Relaxed structures: MnFe2

Shear strain was applied to MnFe2 between [001] and [100]. The strain is the decrease of the right angle between them, in hundredths of a radian. Indices refer to the conventional cell of the ordered crystal (Fmmm). On the cubic axes of the simpler crystal in which Mn and Fe aren't told apart, [001] is of the type <110> and [100] is of the type <100>. Only the atoms relaxed in the strained cells.

MnFe2 (Fmmm), spin-polarized, relaxed in PW91 (SIESTA):
{"group": "Fmmm", "cell": {"a": 2.801, "b": 3.996, "c": 12.102}, "sites": [["Fe", "8i", 0, 0, 0.3343], ["Mn", "4a", 0, 0, 0]]}

MnFe2 (Fmmm), +1.5% shear strain between [001] and [100], spin-polarized, relaxed in PBE (VASP):
{"group": "C2/m", "cell": {"a": 2.796, "b": 3.985, "c": 6.171, "beta": 102.23}, "sites": [["Fe", "4i", 0.1656, 0.5, 0.3321], ["Mn", "2a", 0, 0, 0]]}

MnFe2 (Fmmm), +1.5% shear strain between [001] and [100], spin-polarized, relaxed in PW91 (SIESTA):
{"group": "C2/m", "cell": {"a": 2.801, "b": 3.997, "c": 6.19, "beta": 102.21}, "sites": [["Fe", "4i", 0.1657, 0.5, 0.332], ["Mn", "2a", 0, 0, 0]]}

MnFe2 (Fmmm), +3% shear strain between [001] and [100], spin-polarized, relaxed in PBE (VASP):
{"group": "C2/m", "cell": {"a": 2.796, "b": 3.985, "c": 6.151, "beta": 101.41}, "sites": [["Fe", "4i", 0.1652, 0.5, 0.3321], ["Mn", "2a", 0, 0, 0]]}

MnFe2 (Fmmm), +3% shear strain between [001] and [100], spin-polarized, relaxed in PW91 (SIESTA):
{"group": "C2/m", "cell": {"a": 2.801, "b": 3.997, "c": 6.17, "beta": 101.4}, "sites": [["Fe", "4i", 0.1647, 0.5, 0.3313], ["Mn", "2a", 0, 0, 0]]}

MnFe2 (Fmmm), +4.5% shear strain between [001] and [100], spin-polarized, relaxed in PBE (VASP):
{"group": "C2/m", "cell": {"a": 2.797, "b": 3.985, "c": 6.132, "beta": 100.59}, "sites": [["Fe", "4i", 0.1646, 0.5, 0.332], ["Mn", "2a", 0, 0, 0]]}

MnFe2 (Fmmm), +4.5% shear strain between [001] and [100], spin-polarized, relaxed in PW91 (SIESTA):
{"group": "C2/m", "cell": {"a": 2.801, "b": 3.997, "c": 6.15, "beta": 100.57}, "sites": [["Fe", "4i", 0.1641, 0.5, 0.3319], ["Mn", "2a", 0, 0, 0]]}
